Relaxed structures: Sn2Ge2SeTe3

Biaxial strain was applied to Sn2Ge2SeTe3 in the (001) plane. Positive strain is tensile. Indices refer to the conventional cell of the ordered crystal (Pm). The atoms and the rest of the lattice relaxed, so that the only stress is the imposed one.

Sn2Ge2SeTe3 (Pm), relaxed in rev-vdW-DF2 (Quantum ESPRESSO) (doubtful: two programs disagree under rev-vdW-DF2):
{"group": "Pm", "cell": {"a": 4.594, "b": 4.244, "c": 11.935, "beta": 90.49}, "sites": [["Ge", "1a", 0.0835, 0, 0.8588], ["Ge", "1a", 0.4014, 0, 0.3814], ["Se", "1a", 0.0202, 0, 0.6485], ["Sn", "1b", 0.6248, 0.5, 0.6145], ["Sn", "1b", 0.9104, 0.5, 0.1121], ["Te", "1a", 0.4701, 0, 0.154], ["Te", "1b", 0.0011, 0.5, 0.3668], ["Te", "1b", 0.4884, 0.5, 0.8639]]}

Sn2Ge2SeTe3 (Pm), -0.5% biaxial strain in the (001) plane, relaxed in r2SCAN+rVV10 (VASP) (doubtful: two programs disagree under rev-vdW-DF2):
{"group": "Pm", "cell": {"a": 4.664, "b": 4.173, "c": 11.88, "beta": 90.62}, "sites": [["Ge", "1a", 0.0865, 0, 0.8602], ["Ge", "1a", 0.401, 0, 0.3816], ["Se", "1a", 0.011, 0, 0.6504], ["Sn", "1b", 0.624, 0.5, 0.6138], ["Sn", "1b", 0.9087, 0.5, 0.1131], ["Te", "1a", 0.477, 0, 0.1546], ["Te", "1b", 0.0088, 0.5, 0.3655], ["Te", "1b", 0.483, 0.5, 0.8609]]}

Sn2Ge2SeTe3 (Pm), -0.5% biaxial strain in the (001) plane, relaxed in rev-vdW-DF2 (Quantum ESPRESSO) (doubtful: two programs disagree under rev-vdW-DF2):
{"group": "Pm", "cell": {"a": 4.572, "b": 4.222, "c": 11.953, "beta": 90.36}, "sites": [["Ge", "1a", 0.0818, 0, 0.8585], ["Ge", "1a", 0.4014, 0, 0.382], ["Se", "1a", 0.0224, 0, 0.6485], ["Sn", "1b", 0.6239, 0.5, 0.6143], ["Sn", "1b", 0.9127, 0.5, 0.1111], ["Te", "1a", 0.4696, 0, 0.1549], ["Te", "1b", 0.4897, 0.5, 0.8642], ["Te", "1b", 0.9985, 0.5, 0.3665]]}

Sn2Ge2SeTe3 (Pm), +0.5% biaxial strain in the (001) plane, relaxed in r2SCAN+rVV10 (VASP) (doubtful: two programs disagree under rev-vdW-DF2):
{"group": "Pm", "cell": {"a": 4.711, "b": 4.215, "c": 11.836, "beta": 90.74}, "sites": [["Ge", "1a", 0.0882, 0, 0.8607], ["Ge", "1a", 0.4009, 0, 0.3814], ["Se", "1a", 0.0067, 0, 0.6505], ["Sn", "1b", 0.626, 0.5, 0.6138], ["Sn", "1b", 0.9052, 0.5, 0.114], ["Te", "1a", 0.4798, 0, 0.1537], ["Te", "1b", 0.0144, 0.5, 0.3657], ["Te", "1b", 0.4787, 0.5, 0.8603]]}

Sn2Ge2SeTe3 (Pm), +0.5% biaxial strain in the (001) plane, relaxed in rev-vdW-DF2 (Quantum ESPRESSO) (doubtful: two programs disagree under rev-vdW-DF2):
{"group": "Pm", "cell": {"a": 4.618, "b": 4.265, "c": 11.915, "beta": 90.6}, "sites": [["Ge", "1a", 0.0851, 0, 0.859], ["Ge", "1a", 0.4012, 0, 0.3811], ["Se", "1a", 0.0181, 0, 0.6486], ["Sn", "1b", 0.6259, 0.5, 0.6146], ["Sn", "1b", 0.908, 0.5, 0.1129], ["Te", "1a", 0.4709, 0, 0.1533], ["Te", "1b", 0.0038, 0.5, 0.367], ["Te", "1b", 0.4869, 0.5, 0.8635]]}

Sn2Ge2SeTe3 (Pm), +1% biaxial strain in the (001) plane, relaxed in r2SCAN+rVV10 (VASP) (doubtful: two programs disagree under rev-vdW-DF2):
{"group": "Pm", "cell": {"a": 4.734, "b": 4.236, "c": 11.812, "beta": 90.78}, "sites": [["Ge", "1a", 0.0894, 0, 0.8609], ["Ge", "1a", 0.4005, 0, 0.3814], ["Se", "1a", 0.005, 0, 0.6505], ["Sn", "1b", 0.6274, 0.5, 0.6137], ["Sn", "1b", 0.9032, 0.5, 0.1142], ["Te", "1a", 0.4809, 0, 0.1534], ["Te", "1b", 0.0168, 0.5, 0.3657], ["Te", "1b", 0.4769, 0.5, 0.8599]]}

Sn2Ge2SeTe3 (Pm), +1% biaxial strain in the (001) plane, relaxed in rev-vdW-DF2 (Quantum ESPRESSO) (doubtful: two programs disagree under rev-vdW-DF2):
{"group": "Pm", "cell": {"a": 4.641, "b": 4.286, "c": 11.894, "beta": 90.69}, "sites": [["Ge", "1a", 0.0866, 0, 0.8593], ["Ge", "1a", 0.401, 0, 0.3808], ["Se", "1a", 0.0161, 0, 0.6487], ["Sn", "1b", 0.6271, 0.5, 0.6147], ["Sn", "1b", 0.9057, 0.5, 0.1134], ["Te", "1a", 0.4718, 0, 0.1528], ["Te", "1b", 0.0064, 0.5, 0.3671], ["Te", "1b", 0.4853, 0.5, 0.8632]]}

Sn2Ge2SeTe3 (Pm), +1% biaxial strain in the (001) plane, other dimensions held, relaxed in r2SCAN+rVV10 (VASP) (doubtful: two programs disagree under rev-vdW-DF2):
{"group": "Pm", "cell": {"a": 4.734, "b": 4.236, "c": 11.856, "beta": 90.69}, "sites": [["Ge", "1a", 0.089, 0, 0.8603], ["Ge", "1a", 0.4004, 0, 0.3807], ["Se", "1a", 0.0053, 0, 0.6506], ["Sn", "1b", 0.6274, 0.5, 0.6145], ["Sn", "1b", 0.9039, 0.5, 0.115], ["Te", "1a", 0.481, 0, 0.1534], ["Te", "1b", 0.0163, 0.5, 0.3656], ["Te", "1b", 0.4769, 0.5, 0.8598]]}

Sn2Ge2SeTe3 (Pm), +1% biaxial strain in the (001) plane, other dimensions held, relaxed in rev-vdW-DF2 (Quantum ESPRESSO) (doubtful: two programs disagree under rev-vdW-DF2):
{"group": "Pm", "cell": {"a": 4.641, "b": 4.286, "c": 11.941, "beta": 90.45}, "sites": [["Ge", "1a", 0.0862, 0, 0.8586], ["Ge", "1a", 0.4, 0, 0.3801], ["Se", "1a", 0.0171, 0, 0.6487], ["Sn", "1b", 0.6278, 0.5, 0.6156], ["Sn", "1b", 0.9067, 0.5, 0.1142], ["Te", "1a", 0.4719, 0, 0.1528], ["Te", "1b", 0.0051, 0.5, 0.3668], ["Te", "1b", 0.4853, 0.5, 0.8632]]}
